Relaxed structures: CaCu2O3

In CaCu2O3, a fraction x of the Ca atoms was replaced by Cd. Every composition used one cell of 12 atoms with 2 of these sites, and the atoms and the lattice relaxed.

CaCu2O3 (Pmmn), relaxed in BEEF-vdW (VASP):
{"group": "Pmmn", "origin": 2, "cell": {"a": 4.194, "b": 10.128, "c": 3.677}, "sites": [["Ca", "2a", 0.25, 0.25, 0.8929], ["Cu", "4e", 0.25, 0.586, 0.6264], ["O", "2b", 0.25, 0.75, 0.873], ["O", "4e", 0.25, 0.086, 0.4127]]}

CaCu2O3 (Pmmn), relaxed in optB88-vdW (SIESTA):
{"group": "Pmmn", "origin": 2, "cell": {"a": 4.182, "b": 9.923, "c": 3.57}, "sites": [["Ca", "2a", 0.25, 0.25, 0.8611], ["Cu", "4e", 0.25, 0.5844, 0.6464], ["O", "2b", 0.25, 0.75, 0.9078], ["O", "4e", 0.25, 0.0835, 0.3841]]}

CaCdCu4O6 (Pmm2), relaxed in BEEF-vdW (VASP):
{"group": "Pmm2", "cell": {"a": 4.139, "b": 10.112, "c": 3.692}, "sites": [["Ca", "1d", 0.5, 0.5, 0.8749], ["Cd", "1a", 0, 0, 0.1366], ["Cu", "2g", 0, 0.3349, 0.3619], ["Cu", "2h", 0.5, 0.1627, 0.6317], ["O", "1b", 0, 0.5, 0.1169], ["O", "1c", 0.5, 0, 0.896], ["O", "2g", 0, 0.1646, 0.5907], ["O", "2h", 0.5, 0.3336, 0.4035]]}

CaCdCu4O6 (Pmm2), relaxed in HISS (our DFT code):
{"group": "Pmm2", "cell": {"a": 4.032, "b": 10.012, "c": 3.545}, "sites": [["Ca", "1d", 0.5, 0.5, 0.8747], ["Cd", "1a", 0, 0, 0.1301], ["Cu", "2g", 0, 0.3329, 0.3671], ["Cu", "2h", 0.5, 0.1618, 0.6279], ["O", "1b", 0, 0.5, 0.1419], ["O", "1c", 0.5, 0, 0.8901], ["O", "2g", 0, 0.1632, 0.5904], ["O", "2h", 0.5, 0.3301, 0.3962]]}

CaCdCu4O6 (Pmm2), relaxed in optB88-vdW (SIESTA):
{"group": "Pmm2", "cell": {"a": 4.136, "b": 9.921, "c": 3.559}, "sites": [["Ca", "1d", 0.5, 0.5, 0.8443], ["Cd", "1a", 0, 0, 0.1649], ["Cu", "2g", 0, 0.3329, 0.3424], ["Cu", "2h", 0.5, 0.1643, 0.6503], ["O", "1b", 0, 0.5, 0.0845], ["O", "1c", 0.5, 0, 0.9283], ["O", "2g", 0, 0.1672, 0.6219], ["O", "2h", 0.5, 0.3309, 0.3744]]}

CdCu2O3 (Pmmn), relaxed in r2SCAN (our DFT code):
{"group": "Pmmn", "origin": 2, "cell": {"a": 3.999, "b": 9.882, "c": 3.581}, "sites": [["Cd", "2a", 0.25, 0.25, 0.8381], ["Cu", "4e", 0.25, 0.5854, 0.6463], ["O", "2b", 0.25, 0.75, 0.9107], ["O", "4e", 0.25, 0.0819, 0.3877]]}

CdCu2O3 (Pmmn), relaxed in BEEF-vdW (VASP):
{"group": "Pmmn", "origin": 2, "cell": {"a": 4.075, "b": 10.067, "c": 3.734}, "sites": [["Cd", "2a", 0.25, 0.25, 0.8418], ["Cu", "4e", 0.25, 0.5862, 0.6458], ["O", "2b", 0.25, 0.75, 0.9103], ["O", "4e", 0.25, 0.0825, 0.3993]]}

CdCu2O3 (Pmmn), relaxed in optB88-vdW (SIESTA):
{"group": "Pmmn", "origin": 2, "cell": {"a": 4.088, "b": 9.897, "c": 3.559}, "sites": [["Cd", "2a", 0.25, 0.25, 0.8154], ["Cu", "4e", 0.25, 0.5839, 0.6636], ["O", "2b", 0.25, 0.75, 0.9399], ["O", "4e", 0.25, 0.0797, 0.3665]]}
